Relaxed structures: Fe2Pt2Ni3

In Fe2Pt2Ni3, every Ni atom was replaced by Co, Cu or Pd. Each began in the structure of Fe2Pt2Ni3, and the atoms and the lattice relaxed within its symmetry.

Fe2Pt2Cu3 (I4/mmm), held on the lattice of Fe2Pt2Ni3, spin-polarized, relaxed in PBE (VASP):
{"group": "I4/mmm", "cell": {"a": 2.668, "c": 25.042}, "sites": [["Cu", "2b", 0, 0, 0.5], ["Cu", "4e", 0, 0, 0.0663], ["Fe", "4e", 0, 0, 0.2151], ["Pt", "4e", 0, 0, 0.3584]]}
